Relaxed structures: Zr6N5O

Films of Zr6N5O with (010) faces were cut to different thicknesses. Each has the bulk's composition, and bare surfaces. Indices refer to the conventional cell of the ordered crystal (C2/m). On the cubic axes of the simpler crystal in which N and O aren't told apart, (010) is of the type {110}. The in-plane lattice was held at the bulk's, and all atoms relaxed.

The (010) surface of Zr6N5O (C2/m), 4.8 Å film, relaxed in r2SCAN (VASP):
12
Lattice="5.6167 -0.0012 0 -1.8763 5.3027 0 0 0 16.3297" pbc="T T F"
N 0 0 6.634
Zr 3.7 1.247 6.619
N 1.87 2.651 6.641
Zr 0.04 4.055 6.619
N 2.808 -0.001 8.165
Zr 0.933 1.332 8.165
O -0.938 2.651 8.165
Zr 2.807 3.969 8.165
N 0 0 9.696
Zr 3.7 1.247 9.711
N 1.87 2.651 9.689
Zr 0.04 4.055 9.711

The (010) surface of Zr6N5O (C2/m), 4.8 Å film, relaxed in PBEsol (Quantum ESPRESSO):
12
Lattice="5.5752 0 0 -1.8613 5.2626 0 0 0 16.3297" pbc="T T F"
N 0 0 6.628
N 1.857 2.631 6.629
Zr 3.694 1.281 6.667
Zr 0.02 3.982 6.667
N 2.788 0 8.165
Zr 0.946 1.304 8.165
O -0.931 2.631 8.165
Zr 2.768 3.958 8.165
N 0 0 9.702
Zr 3.694 1.281 9.663
N 1.857 2.631 9.7
Zr 0.02 3.982 9.663

The (010) surface of Zr6N5O (C2/m), 9.7 Å film, relaxed in r2SCAN (VASP):
24
Lattice="5.6167 -0.0012 0 -1.8763 5.3027 0 0 0 21.1652" pbc="T T F"
Zr 3.671 1.26 6.521
Zr 0.07 4.041 6.521
N 0 0 6.686
N 1.87 2.651 6.652
N 2.808 -0.001 8.115
Zr 0.986 1.289 8.054
Zr 2.754 4.013 8.054
O -0.938 2.651 8.208
N 0 0 9.778
Zr 3.738 1.273 9.793
N 1.87 2.651 9.777
Zr 0.002 4.028 9.793
N 2.808 -0.001 11.388
Zr 0.94 1.377 11.373
N -0.938 2.651 11.387
Zr 2.8 3.924 11.373
O 0 0 12.957
Zr 3.693 1.361 13.111
N 1.87 2.651 13.051
Zr 0.048 3.94 13.111
N 2.808 -0.001 14.513
N -0.938 2.651 14.479
Zr 1.008 1.39 14.644
Zr 2.732 3.912 14.644

The (010) surface of Zr6N5O (C2/m), 9.7 Å film, relaxed in PBEsol (Quantum ESPRESSO):
24
Lattice="5.5752 0 0 -1.8613 5.2626 0 0 0 21.1652" pbc="T T F"
N 1.857 2.631 6.649
N 0 0 6.665
Zr 3.7 1.303 6.67
Zr 0.014 3.96 6.67
N 2.788 0 8.138
Zr 0.99 1.276 8.08
Zr 2.724 3.987 8.08
O -0.931 2.631 8.159
N 0 0 9.791
Zr 3.706 1.27 9.782
N 1.857 2.631 9.794
Zr 0.007 3.993 9.782
N 2.788 0 11.371
Zr 0.938 1.362 11.383
N -0.931 2.631 11.374
Zr 2.776 3.901 11.383
O 0 0 13.006
N 1.857 2.631 13.027
Zr 3.655 1.355 13.085
Zr 0.059 3.907 13.085
N 2.788 0 14.516
Zr 0.944 1.328 14.496
N -0.931 2.631 14.5
Zr 2.77 3.934 14.496

The (010) surface of Zr6N5O (C2/m), 14.5 Å film, relaxed in r2SCAN (VASP):
36
Lattice="5.6167 -0.0012 0 -1.8763 5.3027 0 0 0 26.0008" pbc="T T F"
Zr 3.659 1.23 6.446
Zr 0.082 4.071 6.446
N 1.87 2.651 6.636
N 0 0 6.666
Zr 0.98 1.297 8.028
Zr 2.76 4.005 8.028
N 2.808 -0.001 8.079
O -0.938 2.651 8.225
N 1.87 2.651 9.731
N 0 0 9.758
Zr 3.725 1.275 9.789
Zr 0.015 4.026 9.789
Zr 0.958 1.377 11.34
Zr 2.783 3.925 11.34
N 2.808 -0.001 11.389
N -0.938 2.651 11.391
O 0 0 13
Zr 3.644 1.367 13
N 1.87 2.651 13
Zr 0.097 3.934 13
N 2.808 -0.001 14.611
N -0.938 2.651 14.61
Zr 0.958 1.377 14.661
Zr 2.783 3.925 14.661
N 0 0 16.243
Zr 3.725 1.275 16.211
Zr 0.015 4.026 16.211
N 1.87 2.651 16.27
O -0.938 2.651 17.775
N 2.808 -0.001 17.922
Zr 0.98 1.297 17.973
Zr 2.76 4.005 17.973
N 0 0 19.335
N 1.87 2.651 19.365
Zr 3.659 1.23 19.555
Zr 0.082 4.071 19.555

The (010) surface of Zr6N5O (C2/m), 14.5 Å film, relaxed in PBEsol (Quantum ESPRESSO):
36
Lattice="5.5752 0 0 -1.8613 5.2626 0 0 0 26.0008" pbc="T T F"
Zr 3.688 1.299 6.638
N 1.857 2.631 6.646
Zr 0.026 3.963 6.638
N 0 0 6.666
N 2.788 0 8.145
Zr 0.987 1.274 8.081
Zr 2.727 3.989 8.081
O -0.931 2.631 8.174
N 0 0 9.795
Zr 3.705 1.271 9.799
N 1.857 2.631 9.773
Zr 0.009 3.992 9.799
N 2.788 0 11.383
Zr 0.945 1.369 11.369
N -0.931 2.631 11.388
Zr 2.769 3.894 11.369
O 0 0 13
Zr 3.634 1.363 13
N 1.857 2.631 13
Zr 0.08 3.9 13
N 2.788 0 14.618
Zr 0.945 1.369 14.632
N -0.931 2.631 14.613
Zr 2.769 3.894 14.632
N 0 0 16.206
Zr 3.705 1.271 16.202
N 1.857 2.631 16.228
Zr 0.009 3.992 16.202
O -0.931 2.631 17.827
N 2.788 0 17.856
Zr 0.987 1.274 17.92
Zr 2.727 3.989 17.92
N 0 0 19.334
Zr 3.688 1.299 19.363
N 1.857 2.631 19.355
Zr 0.026 3.963 19.363
